Relaxed structures: MgBiO3

The amount of Pb in MgBiO3 was varied, by putting it in place of one Bi atom (site 1 of 2) in cells of 70, 40 and 20 atoms. In each cell the atoms and the lattice relaxed.

MgBiO3 (R3), relaxed in PBEsol:
{"group": "R3", "cell": {"a": 5.549, "c": 14.22}, "sites": [["Bi", "3a", 0, 0, 0.0022], ["Bi", "3a", 0, 0, 0.2767], ["Mg", "3a", 0, 0, 0.4863], ["Mg", "3a", 0, 0, 0.7773], ["O", "9b", 0.0158, 0.3114, 0.8761], ["O", "9b", 0.0297, 0.6172, 0.0472]]}

MgBiO3 (R3), relaxed in HISS:
{"group": "R3", "cell": {"a": 5.502, "c": 14.08}, "sites": [["Bi", "3a", 0, 0, 0.7222], ["Bi", "3a", 0, 0, 0.997], ["Mg", "3a", 0, 0, 0.2229], ["Mg", "3a", 0, 0, 0.5134], ["O", "9b", 0.0395, 0.3495, 0.7893], ["O", "9b", 0.0827, 0.7195, 0.2881]]}

MgBiO3 (R3), relaxed in HSE06:
{"group": "R3", "cell": {"a": 5.53, "c": 14.192}, "sites": [["Bi", "3a", 0, 0, 0.0021], ["Bi", "3a", 0, 0, 0.2776], ["Mg", "3a", 0, 0, 0.4861], ["Mg", "3a", 0, 0, 0.777], ["O", "9b", 0.0177, 0.3711, 0.5437], ["O", "9b", 0.0299, 0.6158, 0.0461]]}

Pb substituting for Bi (site 1 of 2) in MgBiO3 (R3), 7.14% Pb, relaxed in r2SCAN:
{"group": "R3", "cell": {"a": 14.651, "c": 14.222}, "sites": [["Bi", "3a", 0, 0, 0.2766], ["Bi", "9b", 0.0464, 0.2366, 0.9434], ["Bi", "9b", 0.0469, 0.2371, 0.6697], ["Bi", "9b", 0.1423, 0.7141, 0.2764], ["Bi", "9b", 0.143, 0.7141, 0.0035], ["Mg", "3a", 0, 0, 0.4856], ["Mg", "3a", 0, 0, 0.7783], ["Mg", "9b", 0.0467, 0.2378, 0.4444], ["Mg", "9b", 0.0467, 0.2377, 0.1536], ["Mg", "9b", 0.1425, 0.7146, 0.4855], ["Mg", "9b", 0.1438, 0.7151, 0.7783], ["O", "9b", 0.0038, 0.3469, 0.2101], ["O", "9b", 0.0115, 0.6972, 0.7132], ["O", "9b", 0.0164, 0.8845, 0.7129], ["O", "9b", 0.0348, 0.5618, 0.5442], ["O", "9b", 0.0515, 0.5855, 0.8753], ["O", "9b", 0.0578, 0.5679, 0.2091], ["O", "9b", 0.0592, 0.9361, 0.3796], ["O", "9b", 0.066, 0.897, 0.0479], ["O", "9b", 0.1129, 0.3591, 0.0475], ["O", "9b", 0.1313, 0.0384, 0.874], ["O", "9b", 0.1473, 0.0616, 0.2106], ["O", "9b", 0.1527, 0.4102, 0.7137], ["O", "9b", 0.1533, 0.0447, 0.5423], ["O", "9b", 0.1621, 0.369, 0.3791], ["Pb", "3a", 0, 0, 0.0034]]}

Pb substituting for Bi (site 1 of 2) in MgBiO3 (R3), 7.14% Pb, relaxed in PBEsol:
{"group": "R3", "cell": {"a": 14.662, "c": 14.25}, "sites": [["Bi", "3a", 0, 0, 0.2757], ["Bi", "9b", 0.0467, 0.2372, 0.943], ["Bi", "9b", 0.0474, 0.2372, 0.6678], ["Bi", "9b", 0.1421, 0.7146, 0.2757], ["Bi", "9b", 0.1429, 0.7127, 0.0031], ["Mg", "3a", 0, 0, 0.485], ["Mg", "3a", 0, 0, 0.7747], ["Mg", "9b", 0.0453, 0.2376, 0.4438], ["Mg", "9b", 0.0455, 0.2364, 0.1544], ["Mg", "9b", 0.141, 0.7135, 0.4853], ["Mg", "9b", 0.1452, 0.7152, 0.7781], ["O", "9b", 0.0056, 0.3475, 0.21], ["O", "9b", 0.0119, 0.6966, 0.7133], ["O", "9b", 0.0166, 0.8838, 0.7137], ["O", "9b", 0.034, 0.5634, 0.545], ["O", "9b", 0.0538, 0.586, 0.8746], ["O", "9b", 0.0574, 0.5671, 0.2086], ["O", "9b", 0.0604, 0.9374, 0.3796], ["O", "9b", 0.0617, 0.9035, 0.0476], ["O", "9b", 0.1146, 0.3565, 0.05], ["O", "9b", 0.1278, 0.0402, 0.8773], ["O", "9b", 0.149, 0.0623, 0.2113], ["O", "9b", 0.1513, 0.4088, 0.7149], ["O", "9b", 0.1527, 0.0442, 0.5417], ["O", "9b", 0.162, 0.3696, 0.3802], ["Pb", "3a", 0, 0, 0.9935]]}

Pb substituting for Bi (site 1 of 2) in MgBiO3 (R3), 12.5% Pb, relaxed in r2SCAN:
{"group": "R3", "cell": {"a": 11.07, "c": 14.228}, "sites": [["Bi", "3a", 0, 0, 0.7229], ["Bi", "9b", 0.0002, 0.5009, 0.9966], ["Bi", "9b", 0.0014, 0.5011, 0.7239], ["Mg", "3a", 0, 0, 0.2219], ["Mg", "3a", 0, 0, 0.5137], ["Mg", "9b", 0.0007, 0.5019, 0.5139], ["Mg", "9b", 0.1664, 0.8327, 0.5549], ["O", "9b", 0.007, 0.3502, 0.1238], ["O", "9b", 0.0086, 0.8504, 0.1263], ["O", "9b", 0.0107, 0.8254, 0.4569], ["O", "9b", 0.0136, 0.707, 0.9538], ["O", "9b", 0.0141, 0.2022, 0.9527], ["O", "9b", 0.0257, 0.1525, 0.6197], ["O", "9b", 0.1744, 0.6857, 0.4559], ["O", "9b", 0.1835, 0.0418, 0.2867], ["Pb", "3a", 0, 0, 0.9968]]}

Pb substituting for Bi (site 1 of 2) in MgBiO3 (R3), 12.5% Pb, relaxed in PBEsol:
{"group": "R3", "cell": {"a": 11.073, "c": 14.281}, "sites": [["Bi", "3a", 0, 0, 0.7237], ["Bi", "9b", 0.0001, 0.4997, 0.7249], ["Bi", "9b", 0.1662, 0.8306, 0.3316], ["Mg", "3a", 0, 0, 0.2252], ["Mg", "3a", 0, 0, 0.5147], ["Mg", "9b", 0.0019, 0.502, 0.5135], ["Mg", "9b", 0.1663, 0.8307, 0.5552], ["O", "9b", 0.003, 0.3498, 0.125], ["O", "9b", 0.0037, 0.8527, 0.1228], ["O", "9b", 0.0125, 0.1895, 0.9532], ["O", "9b", 0.0132, 0.8281, 0.457], ["O", "9b", 0.0162, 0.7064, 0.9513], ["O", "9b", 0.0269, 0.1534, 0.6195], ["O", "9b", 0.172, 0.6846, 0.4555], ["O", "9b", 0.1864, 0.0398, 0.2842], ["Pb", "3a", 0, 0, 0.0068]]}

Pb substituting for Bi (site 1 of 2) in MgBiO3 (R3), 12.5% Pb, relaxed in HSE06:
{"group": "R3", "cell": {"a": 11.042, "c": 14.209}, "sites": [["Bi", "3a", 0, 0, 0.7219], ["Bi", "9b", 0.0002, 0.501, 0.9978], ["Bi", "9b", 0.0015, 0.5012, 0.7232], ["Mg", "3a", 0, 0, 0.2225], ["Mg", "3a", 0, 0, 0.5136], ["Mg", "9b", 0.0007, 0.5021, 0.5138], ["Mg", "9b", 0.1665, 0.8326, 0.5555], ["O", "9b", 0.0084, 0.3502, 0.1229], ["O", "9b", 0.0095, 0.8239, 0.456], ["O", "9b", 0.0102, 0.8506, 0.1256], ["O", "9b", 0.0141, 0.7072, 0.9543], ["O", "9b", 0.0145, 0.2011, 0.9534], ["O", "9b", 0.0254, 0.1522, 0.6202], ["O", "9b", 0.1761, 0.686, 0.455], ["O", "9b", 0.1843, 0.0421, 0.2873], ["Pb", "3a", 0, 0, 0.9981]]}

Pb substituting for Bi (site 1 of 2) in MgBiO3 (R3), 25% Pb, spin-polarized, relaxed in r2SCAN:
20
Lattice="-5.5168 0 0 -2.7584 -4.7777 0 2.7584 -1.5926 9.5192" pbc="T T T"
Pb -2.758 -4.778 0.098
Bi -5.517 -3.185 0.893
O -6.668 -4.871 1.716
O -3.481 -3.339 1.716
O -0.885 -1.345 1.716
Mg -2.758 -1.593 2.605
Mg -2.758 -4.778 3.185
O -4.534 -5.163 4.118
O -2.204 -3.047 4.118
O -4.295 -1.345 4.118
Bi -5.517 -3.185 4.746
Bi -2.758 -1.593 5.598
O -0.792 -4.647 6.513
O -3.855 -3.14 6.513
O -0.87 -1.768 6.513
Mg -2.758 -4.778 7.332
Mg 0 -3.185 7.931
O -1.975 -6.209 8.788
O -4.39 -4.741 8.788
O -1.911 -3.383 8.788

Pb substituting for Bi (site 1 of 2) in MgBiO3 (R3), 25% Pb, spin-polarized, relaxed in PBEsol:
20
Lattice="-5.5231 0 0 -2.7615 -4.7831 0 2.7615 -1.5944 9.5255" pbc="T T T"
Pb -2.762 -4.783 0.103
Bi -5.523 -3.189 0.888
O -6.676 -4.869 1.724
O -3.491 -3.347 1.724
O -0.879 -1.35 1.724
Mg -2.762 -1.594 2.602
Mg -2.762 -4.783 3.189
O -4.548 -5.162 4.114
O -2.196 -3.047 4.114
O -4.302 -1.358 4.114
Bi -5.523 -3.189 4.758
Bi -2.762 -1.594 5.606
O -0.795 -4.645 6.519
O -3.864 -3.149 6.519
O -0.864 -1.772 6.519
Mg -2.762 -4.783 7.331
Mg 0 -3.189 7.944
O -1.977 -6.214 8.788
O -4.393 -4.747 8.788
O -1.914 -3.388 8.788

Pb substituting for Bi (site 1 of 2) in MgBiO3 (R3), 25% Pb, spin-polarized, relaxed in HISS:
20
Lattice="-5.4693 0 0 -2.7347 -4.7366 0 2.7347 -1.5789 9.4386" pbc="T T T"
Pb -2.735 -4.737 0.104
Bi -5.469 -3.158 0.88
O -6.609 -4.819 1.675
O -3.46 -3.314 1.675
O -0.869 -1.34 1.675
Mg -2.735 -1.579 2.576
Mg -2.735 -4.737 3.166
O -4.49 -5.13 4.105
O -2.198 -3.019 4.105
O -4.25 -1.324 4.105
Bi -5.469 -3.158 4.712
Bi -2.735 -1.579 5.536
O -0.759 -4.629 6.446
O -3.815 -3.08 6.446
O -0.895 -1.764 6.446
Mg -2.735 -4.737 7.261
Mg 0 -3.158 7.872
O -1.934 -6.145 8.732
O -4.355 -4.725 8.732
O -1.915 -3.339 8.732

Pb substituting for Bi (site 1 of 2) in MgBiO3 (R3), 25% Pb, spin-polarized, relaxed in HSE06:
20
Lattice="-5.4991 0 0 -2.7496 -4.7624 0 2.7496 -1.5875 9.5141" pbc="T T T"
Pb -2.75 -4.762 0.11
Bi -5.499 -3.175 0.883
O -6.644 -4.845 1.702
O -3.48 -3.331 1.702
O -0.874 -1.348 1.702
Mg -2.75 -1.587 2.601
Mg -2.75 -4.762 3.189
O -4.523 -5.148 4.123
O -2.197 -3.034 4.123
O -4.279 -1.343 4.123
Bi 0 -3.175 4.759
Bi -2.75 -1.587 5.58
O -0.779 -4.648 6.501
O -3.834 -3.113 6.501
O -0.886 -1.764 6.501
Mg -2.75 -4.762 7.325
Mg 0 -3.175 7.933
O -1.953 -6.186 8.795
O -4.381 -4.74 8.795
O -1.915 -3.361 8.795
